Relaxed structures: NaOH

Shear strain was applied to NaOH between [100] and [010]. The strain is the decrease of the right angle between them, in hundredths of a radian. Indices refer to the conventional cell of the ordered crystal (Cmcm). Only the atoms relaxed in the strained cells.

NaOH (Cmcm), +1.8% shear strain between [100] and [010], relaxed in PBE (VASP):
{"group": "P2_1/m", "cell": {"a": 3.436, "b": 3.421, "c": 5.955, "beta": 105.73}, "sites": [["H", "2e", 0.0522, 0.75, 0.0984], ["Na", "2e", 0.3327, 0.75, 0.6748], ["O", "2e", 0.1425, 0.75, 0.2681]]}

NaOH (Cmcm), +3.6% shear strain between [100] and [010], relaxed in PBE (VASP):
{"group": "P2_1/m", "cell": {"a": 3.437, "b": 3.421, "c": 5.926, "beta": 104.78}, "sites": [["H", "2e", 0.0563, 0.75, 0.0986], ["Na", "2e", 0.3286, 0.75, 0.6749], ["O", "2e", 0.1499, 0.75, 0.268]]}

NaOH (Cmcm), +5.4% shear strain between [100] and [010], relaxed in PBE (VASP) (doubtful):
{"group": "P2_1/m", "cell": {"a": 3.437, "b": 3.421, "c": 5.897, "beta": 103.82}, "sites": [["H", "2e", 0.0599, 0.75, 0.0988], ["Na", "2e", 0.3243, 0.75, 0.6751], ["O", "2e", 0.1576, 0.75, 0.2679]]}
